Relaxed structures: Ti3Mo5

Films of Ti3Mo5 with (010) faces were cut to different thicknesses. Each has the bulk's composition, and bare surfaces. Indices refer to the conventional cell of the ordered crystal (C2/m). On the cubic axes of the simpler crystal in which Ti and Mo aren't told apart, (010) is of the type {110}. The in-plane lattice was held at the bulk's, and all atoms relaxed.

Ti3Mo5 (C2/m), relaxed in r2SCAN:
{"group": "C2/m", "cell": {"a": 9.316, "b": 4.523, "c": 6.365, "beta": 110.25}, "sites": [["Mo", "2a", 0, 0, 0], ["Mo", "4i", 0.2444, 0, 0.8735], ["Mo", "4i", 0.2486, 0, 0.3729], ["Ti", "2c", 0, 0, 0.5], ["Ti", "4i", 0.0001, 0.5, 0.2394]]}

Ti3Mo5 (C2/m), relaxed in PBEsol:
{"group": "C2/m", "cell": {"a": 9.25, "b": 4.491, "c": 6.294, "beta": 110.14}, "sites": [["Mo", "2a", 0, 0, 0], ["Mo", "4i", 0.2453, 0, 0.8734], ["Mo", "4i", 0.2486, 0, 0.3735], ["Ti", "2c", 0, 0, 0.5], ["Ti", "4i", 0.0001, 0.5, 0.7593]]}

Ti3Mo5 (C2/m), relaxed in r2SCAN+D3(BJ)-ATM:
{"group": "C2/m", "cell": {"a": 9.293, "b": 4.512, "c": 6.344, "beta": 110.23}, "sites": [["Mo", "2a", 0, 0, 0], ["Mo", "4i", 0.2446, 0, 0.8734], ["Mo", "4i", 0.2487, 0, 0.373], ["Ti", "2c", 0, 0, 0.5], ["Ti", "4i", 0.0001, 0.5, 0.2397]]}

The (010) surface of Ti3Mo5 (C2/m), 4.5 Å film, relaxed in r2SCAN:
16
Lattice="9.2838 -0.0117 0 -2.1426 5.9937 0 0 0 15.2455" pbc="T T F"
Ti 4.642 -0.006 6.482
Ti 8.753 1.46 6.481
Ti -1.612 4.522 6.481
Mo 2.107 0.794 6.62
Mo 3.571 2.991 6.634
Mo 5.035 5.188 6.62
Mo 6.118 2.258 6.671
Mo 1.023 3.724 6.671
Mo 0 0 8.612
Mo 6.737 0.721 8.574
Mo 1.464 2.197 8.626
Mo 5.677 3.785 8.626
Mo 0.405 5.261 8.574
Ti 4.101 1.519 8.765
Ti -1.071 2.997 8.763
Ti 3.04 4.463 8.765

The (010) surface of Ti3Mo5 (C2/m), 4.5 Å film, relaxed in PBEsol:
16
Lattice="9.2224 0.0007 0 -2.1205 5.9256 0 0 0 15.2455" pbc="T T F"
Ti 4.611 0 6.49
Ti -0.524 1.464 6.495
Ti -1.597 4.462 6.495
Mo 2.086 0.783 6.62
Mo 3.551 2.963 6.642
Mo 5.015 5.143 6.62
Mo 6.089 2.239 6.668
Mo 1.013 3.687 6.668
Mo 0 0 8.604
Mo 6.685 0.725 8.578
Mo 1.465 2.18 8.626
Mo 5.637 3.746 8.626
Mo 0.417 5.201 8.578
Ti 4.075 1.499 8.751
Ti -1.06 2.963 8.756
Ti 3.027 4.427 8.751

The (010) surface of Ti3Mo5 (C2/m), 4.5 Å film, relaxed in r2SCAN+D3(BJ)-ATM:
16
Lattice="9.2628 -0.0091 0 -2.1361 5.9732 0 0 0 15.2455" pbc="T T F"
Ti 4.631 -0.005 6.481
Ti 8.735 1.46 6.482
Ti -1.608 4.504 6.482
Mo 2.1 0.79 6.615
Mo 3.563 2.982 6.631
Mo 5.027 5.175 6.615
Mo 6.107 2.252 6.666
Mo 1.02 3.712 6.666
Mo 0 0 8.614
Mo 6.719 0.721 8.579
Mo 1.464 2.193 8.631
Mo 5.663 3.772 8.631
Mo 0.408 5.243 8.579
Ti 4.091 1.513 8.763
Ti -1.068 2.987 8.765
Ti 3.035 4.451 8.763

The (010) surface of Ti3Mo5 (C2/m), 6.7 Å film, relaxed in r2SCAN:
24
Lattice="9.2838 -0.0117 0 -2.1426 5.9937 0 0 0 17.4911" pbc="T T F"
Ti 4.642 -0.006 6.441
Mo 2.08 0.776 6.541
Ti -0.487 1.442 6.495
Mo 3.571 2.991 6.549
Ti 7.628 4.541 6.495
Mo 5.061 5.206 6.541
Mo 6.093 2.233 6.605
Mo 1.048 3.749 6.605
Mo 0 0 8.746
Mo 6.699 0.742 8.746
Ti 4.065 1.514 8.746
Mo 1.509 2.253 8.746
Ti -1.071 2.997 8.746
Mo 5.633 3.729 8.746
Ti 3.076 4.468 8.746
Mo 0.442 5.24 8.746
Mo 6.093 2.233 10.886
Mo 3.571 2.991 10.942
Mo 1.048 3.749 10.886
Mo 2.08 0.776 10.95
Ti -0.487 1.442 10.996
Ti 7.628 4.541 10.996
Mo 5.061 5.206 10.95
Ti 4.642 -0.006 11.05

The (010) surface of Ti3Mo5 (C2/m), 6.7 Å film, relaxed in PBEsol:
24
Lattice="9.2224 0.0007 0 -2.1205 5.9256 0 0 0 17.4911" pbc="T T F"
Ti 4.611 0 6.451
Ti -0.493 1.439 6.507
Ti 7.595 4.487 6.507
Mo 2.061 0.768 6.565
Mo 6.067 2.216 6.613
Mo 3.551 2.963 6.571
Mo 1.035 3.711 6.613
Mo 5.041 5.159 6.565
Mo 0 0 8.746
Mo 6.656 0.742 8.746
Ti 4.048 1.498 8.746
Mo 1.504 2.228 8.746
Ti -1.06 2.963 8.746
Mo 5.598 3.699 8.746
Ti 3.054 4.428 8.746
Mo 0.446 5.184 8.746
Mo 2.061 0.768 10.926
Mo 6.067 2.216 10.878
Mo 3.551 2.963 10.92
Mo 1.035 3.711 10.878
Mo 5.041 5.159 10.926
Ti 4.611 0 11.04
Ti -0.493 1.439 10.984
Ti 7.595 4.487 10.984

The (010) surface of Ti3Mo5 (C2/m), 6.7 Å film, relaxed in r2SCAN+D3(BJ)-ATM:
24
Lattice="9.2628 -0.0091 0 -2.1361 5.9732 0 0 0 17.4911" pbc="T T F"
Ti 4.631 -0.005 6.442
Mo 2.075 0.772 6.543
Ti -0.487 1.441 6.498
Ti 7.614 4.523 6.498
Mo 5.052 5.192 6.543
Mo 6.084 2.227 6.605
Mo 3.563 2.982 6.552
Mo 1.043 3.737 6.605
Mo 0 0 8.746
Mo 6.684 0.741 8.746
Ti 4.058 1.51 8.746
Mo 1.506 2.244 8.746
Ti -1.068 2.987 8.746
Mo 5.621 3.72 8.746
Ti 3.069 4.454 8.746
Mo 0.443 5.223 8.746
Mo 2.075 0.772 10.948
Mo 6.084 2.227 10.886
Mo 3.563 2.982 10.939
Mo 1.043 3.737 10.886
Mo 5.052 5.192 10.948
Ti 4.631 -0.005 11.049
Ti -0.487 1.441 10.993
Ti 7.614 4.523 10.993

The (010) surface of Ti3Mo5 (C2/m), 9.0 Å film, relaxed in r2SCAN:
32
Lattice="9.2838 -0.0117 0 -2.1426 5.9937 0 0 0 19.7366" pbc="T T F"
Ti 4.642 -0.006 6.456
Ti -0.485 1.431 6.496
Ti 7.626 4.551 6.496
Mo 2.092 0.789 6.568
Mo 6.104 2.246 6.647
Mo 3.571 2.991 6.577
Mo 1.037 3.736 6.647
Mo 5.049 5.194 6.568
Mo 0 0 8.708
Mo 6.702 0.738 8.743
Ti 4.079 1.526 8.743
Mo 1.497 2.235 8.747
Ti -1.071 2.997 8.691
Mo 5.645 3.747 8.747
Ti 3.062 4.456 8.743
Mo 0.439 5.244 8.743
Ti 4.642 -0.006 11.045
Mo 2.074 0.756 10.99
Ti -0.509 1.465 10.993
Mo 6.152 2.241 10.994
Mo 3.571 2.991 11.028
Mo 0.989 3.741 10.994
Ti 7.65 4.517 10.993
Mo 5.067 5.226 10.99
Mo 6.75 0.733 13.09
Mo 0.391 5.249 13.09
Mo 0 0 13.159
Ti 4.055 1.56 13.24
Mo 1.479 2.202 13.169
Mo 5.663 3.78 13.169
Ti 3.086 4.422 13.24
Ti -1.071 2.997 13.281

The (010) surface of Ti3Mo5 (C2/m), 9.0 Å film, relaxed in PBEsol:
32
Lattice="9.2224 0.0007 0 -2.1205 5.9256 0 0 0 19.7366" pbc="T T F"
Ti 4.611 0 6.468
Ti -0.488 1.426 6.515
Ti 7.59 4.5 6.515
Mo 2.076 0.777 6.598
Mo 3.551 2.963 6.6
Mo 5.026 5.149 6.598
Mo 6.073 2.227 6.66
Mo 1.029 3.7 6.66
Mo 0 0 8.714
Ti 4.058 1.508 8.747
Ti -1.06 2.963 8.698
Ti 3.044 4.418 8.747
Mo 6.657 0.741 8.753
Mo 1.493 2.215 8.756
Mo 5.609 3.712 8.756
Mo 0.445 5.185 8.753
Ti 4.611 0 11.039
Mo 2.058 0.748 10.98
Ti -0.507 1.455 10.99
Mo 6.116 2.223 10.984
Mo 3.551 2.963 11.022
Mo 0.986 3.703 10.984
Ti 7.609 4.472 10.99
Mo 5.044 5.178 10.98
Mo 0 0 13.136
Mo 6.701 0.737 13.077
Mo 1.475 2.186 13.139
Mo 5.627 3.74 13.139
Mo 0.401 5.189 13.077
Ti 4.039 1.537 13.221
Ti 3.063 4.389 13.221
Ti -1.06 2.963 13.268

The (010) surface of Ti3Mo5 (C2/m), 9.0 Å film, relaxed in r2SCAN+D3(BJ)-ATM:
32
Lattice="9.2628 -0.0091 0 -2.1361 5.9732 0 0 0 19.7366" pbc="T T F"
Ti 4.631 -0.005 6.459
Ti -0.484 1.429 6.5
Ti 7.611 4.535 6.5
Mo 2.087 0.784 6.571
Mo 6.094 2.24 6.648
Mo 3.563 2.982 6.581
Mo 1.033 3.724 6.648
Mo 5.039 5.18 6.571
Mo 0 0 8.712
Mo 6.687 0.738 8.746
Ti 4.071 1.521 8.745
Ti -1.068 2.987 8.696
Ti 3.056 4.444 8.745
Mo 0.44 5.226 8.746
Mo 1.494 2.228 8.751
Mo 5.632 3.736 8.751
Ti 4.631 -0.005 11.04
Mo 2.069 0.754 10.986
Ti -0.508 1.462 10.992
Mo 6.139 2.235 10.99
Mo 3.563 2.982 11.025
Mo 0.987 3.729 10.99
Ti 7.635 4.503 10.992
Mo 5.058 5.211 10.986
Mo 6.732 0.733 13.089
Mo 0.394 5.231 13.089
Mo 0 0 13.156
Ti 4.048 1.553 13.236
Mo 1.476 2.198 13.165
Mo 5.651 3.766 13.165
Ti 3.079 4.411 13.236
Ti -1.068 2.987 13.278

The (010) surface of Ti3Mo5 (C2/m), 11.2 Å film, relaxed in r2SCAN:
40
Lattice="9.2838 -0.0117 0 -2.1426 5.9937 0 0 0 21.9821" pbc="T T F"
Ti 4.642 -0.006 6.425
Ti -0.488 1.425 6.474
Mo 3.571 2.991 6.55
Ti 7.629 4.557 6.474
Mo 2.092 0.788 6.559
Mo 6.109 2.247 6.641
Mo 1.033 3.735 6.641
Mo 5.049 5.195 6.559
Mo 0 0 8.709
Ti 4.076 1.533 8.719
Mo 1.49 2.232 8.742
Ti -1.071 2.997 8.687
Mo 5.651 3.75 8.742
Ti 3.065 4.449 8.719
Mo 6.704 0.739 8.757
Mo 0.437 5.243 8.757
Ti 4.642 -0.006 10.991
Mo 2.085 0.769 10.991
Ti -0.505 1.441 10.991
Mo 6.146 2.24 10.991
Mo 3.571 2.991 10.991
Mo 0.996 3.742 10.991
Ti 7.647 4.541 10.991
Mo 5.056 5.214 10.991
Mo 6.704 0.739 13.225
Mo 1.49 2.232 13.24
Mo 5.651 3.75 13.24
Mo 0.437 5.243 13.225
Mo 0 0 13.273
Ti 4.076 1.533 13.263
Ti -1.071 2.997 13.295
Ti 3.065 4.449 13.263
Mo 6.109 2.247 15.341
Mo 1.033 3.735 15.341
Mo 2.092 0.788 15.423
Mo 3.571 2.991 15.432
Mo 5.049 5.195 15.423
Ti -0.488 1.425 15.508
Ti 7.629 4.557 15.508
Ti 4.642 -0.006 15.557

The (010) surface of Ti3Mo5 (C2/m), 11.2 Å film, relaxed in PBEsol:
40
Lattice="9.2224 0.0007 0 -2.1205 5.9256 0 0 0 21.9821" pbc="T T F"
Ti 4.611 0 6.451
Ti -0.49 1.421 6.506
Ti 7.592 4.505 6.506
Mo 2.076 0.776 6.593
Mo 3.551 2.963 6.583
Mo 5.026 5.151 6.593
Mo 6.077 2.228 6.661
Mo 1.025 3.698 6.661
Mo 0 0 8.724
Ti 4.053 1.516 8.736
Ti -1.06 2.963 8.704
Ti 3.049 4.411 8.736
Mo 6.659 0.742 8.77
Mo 1.487 2.212 8.758
Mo 5.615 3.715 8.758
Mo 0.443 5.185 8.77
Ti 4.611 0 10.991
Mo 2.067 0.757 10.991
Ti -0.5 1.431 10.991
Mo 6.11 2.221 10.991
Mo 3.551 2.963 10.991
Mo 0.992 3.705 10.991
Ti 7.602 4.495 10.991
Mo 5.035 5.169 10.991
Mo 6.659 0.742 13.212
Ti 4.053 1.516 13.246
Mo 1.487 2.212 13.224
Mo 5.615 3.715 13.224
Ti 3.049 4.411 13.246
Mo 0.443 5.185 13.212
Mo 0 0 13.259
Ti -1.06 2.963 13.279
Mo 6.077 2.228 15.321
Mo 1.025 3.698 15.321
Mo 2.076 0.776 15.389
Mo 3.551 2.963 15.399
Mo 5.026 5.151 15.389
Ti 4.611 0 15.531
Ti -0.49 1.421 15.476
Ti 7.592 4.505 15.476

The (010) surface of Ti3Mo5 (C2/m), 11.2 Å film, relaxed in r2SCAN+D3(BJ)-ATM:
40
Lattice="9.2628 -0.0091 0 -2.1361 5.9732 0 0 0 21.9821" pbc="T T F"
Ti 4.631 -0.005 6.432
Ti -0.488 1.424 6.482
Ti 7.614 4.54 6.482
Mo 2.087 0.783 6.564
Mo 6.098 2.24 6.644
Mo 3.563 2.982 6.557
Mo 1.029 3.724 6.644
Mo 5.039 5.181 6.564
Mo 0 0 8.714
Ti 4.067 1.528 8.725
Mo 1.488 2.225 8.748
Ti -1.068 2.987 8.695
Mo 5.639 3.739 8.748
Ti 3.059 4.436 8.725
Mo 6.689 0.738 8.763
Mo 0.438 5.226 8.763
Ti 4.631 -0.005 10.991
Mo 2.08 0.765 10.991
Ti -0.505 1.438 10.991
Mo 6.133 2.234 10.991
Mo 3.563 2.982 10.991
Mo 0.994 3.73 10.991
Ti 7.631 4.526 10.991
Mo 5.047 5.199 10.991
Mo 6.689 0.738 13.219
Mo 1.488 2.225 13.234
Mo 5.639 3.739 13.234
Mo 0.438 5.226 13.219
Mo 0 0 13.268
Ti 4.067 1.528 13.257
Ti -1.068 2.987 13.287
Ti 3.059 4.436 13.257
Mo 6.098 2.24 15.338
Mo 1.029 3.724 15.338
Mo 2.087 0.783 15.418
Mo 3.563 2.982 15.425
Mo 5.039 5.181 15.418
Ti -0.488 1.424 15.5
Ti 7.614 4.54 15.5
Ti 4.631 -0.005 15.55
